Relaxed structures: SnSi3O8

Biaxial strain was applied to SnSi3O8 in the (010) plane. Positive strain is tensile. Indices refer to the conventional cell of the ordered crystal (C2/m). On the tetragonal axes of the simpler crystal in which Si and Sn aren't told apart, (010) is of the type {001}. The atoms and the rest of the lattice relaxed, so that the only stress is the imposed one.

SnSi3O8 (C2/m), -1% biaxial strain in the (010) plane, relaxed in r2SCAN (VASP):
{"group": "C2/m", "cell": {"a": 8.474, "b": 5.699, "c": 4.303, "beta": 91.71}, "sites": [["O", "4i", 0.1533, 0, 0.6506], ["O", "4i", 0.1574, 0.5, 0.7117], ["O", "8j", 0.103, 0.2781, 0.2051], ["Si", "2b", 0, 0.5, 0], ["Si", "4f", 0.25, 0.25, 0.5], ["Sn", "2a", 0, 0, 0]]}

SnSi3O8 (C2/m), -1% biaxial strain in the (010) plane, relaxed in PBE (VASP):
{"group": "C2/m", "cell": {"a": 8.579, "b": 5.746, "c": 4.355, "beta": 91.74}, "sites": [["O", "4i", 0.1536, 0, 0.65], ["O", "4i", 0.1579, 0.5, 0.7109], ["O", "8j", 0.1027, 0.2784, 0.2046], ["Si", "2b", 0, 0.5, 0], ["Si", "4f", 0.25, 0.25, 0.5], ["Sn", "2a", 0, 0, 0]]}

SnSi3O8 (C2/m), -2% biaxial strain in the (010) plane, relaxed in r2SCAN (VASP):
{"group": "C2/m", "cell": {"a": 8.388, "b": 5.735, "c": 4.26, "beta": 91.71}, "sites": [["O", "4i", 0.153, 0, 0.6499], ["O", "4i", 0.1571, 0.5, 0.7138], ["O", "8j", 0.1031, 0.2782, 0.2059], ["Si", "2b", 0, 0.5, 0], ["Si", "4f", 0.25, 0.25, 0.5], ["Sn", "2a", 0, 0, 0]]}

SnSi3O8 (C2/m), -2% biaxial strain in the (010) plane, relaxed in PBE (VASP):
{"group": "C2/m", "cell": {"a": 8.492, "b": 5.782, "c": 4.311, "beta": 91.74}, "sites": [["O", "4i", 0.1532, 0, 0.6493], ["O", "4i", 0.1576, 0.5, 0.7131], ["O", "8j", 0.1028, 0.2783, 0.2054], ["Si", "2b", 0, 0.5, 0], ["Si", "4f", 0.25, 0.25, 0.5], ["Sn", "2a", 0, 0, 0]]}

SnSi3O8 (C2/m), -3% biaxial strain in the (010) plane, relaxed in r2SCAN (VASP):
{"group": "C2/m", "cell": {"a": 8.303, "b": 5.773, "c": 4.216, "beta": 91.71}, "sites": [["O", "4i", 0.1527, 0, 0.6491], ["O", "4i", 0.1572, 0.5, 0.7158], ["O", "8j", 0.1029, 0.2782, 0.2065], ["Si", "2b", 0, 0.5, 0], ["Si", "4f", 0.25, 0.25, 0.5], ["Sn", "2a", 0, 0, 0]]}

SnSi3O8 (C2/m), -3% biaxial strain in the (010) plane, relaxed in PBE (VASP):
{"group": "C2/m", "cell": {"a": 8.406, "b": 5.821, "c": 4.267, "beta": 91.74}, "sites": [["O", "4i", 0.1529, 0, 0.6486], ["O", "4i", 0.1575, 0.5, 0.7153], ["O", "8j", 0.1028, 0.2783, 0.2062], ["Si", "2b", 0, 0.5, 0], ["Si", "4f", 0.25, 0.25, 0.5], ["Sn", "2a", 0, 0, 0]]}

SnSi3O8 (C2/m), -3% biaxial strain in the (010) plane, other dimensions held, relaxed in r2SCAN (VASP):
{"group": "C2/m", "cell": {"a": 8.303, "b": 5.666, "c": 4.216, "beta": 91.71}, "sites": [["O", "4i", 0.1521, 0, 0.6493], ["O", "4i", 0.1572, 0.5, 0.7144], ["O", "8j", 0.1035, 0.2787, 0.2062], ["Si", "2b", 0, 0.5, 0], ["Si", "4f", 0.25, 0.25, 0.5], ["Sn", "2a", 0, 0, 0]]}

SnSi3O8 (C2/m), -3% biaxial strain in the (010) plane, other dimensions held, relaxed in PBE (VASP):
{"group": "C2/m", "cell": {"a": 8.406, "b": 5.712, "c": 4.267, "beta": 91.74}, "sites": [["O", "4i", 0.1523, 0, 0.6489], ["O", "4i", 0.1576, 0.5, 0.7137], ["O", "8j", 0.1032, 0.2789, 0.2059], ["Si", "2b", 0, 0.5, 0], ["Si", "4f", 0.25, 0.25, 0.5], ["Sn", "2a", 0, 0, 0]]}
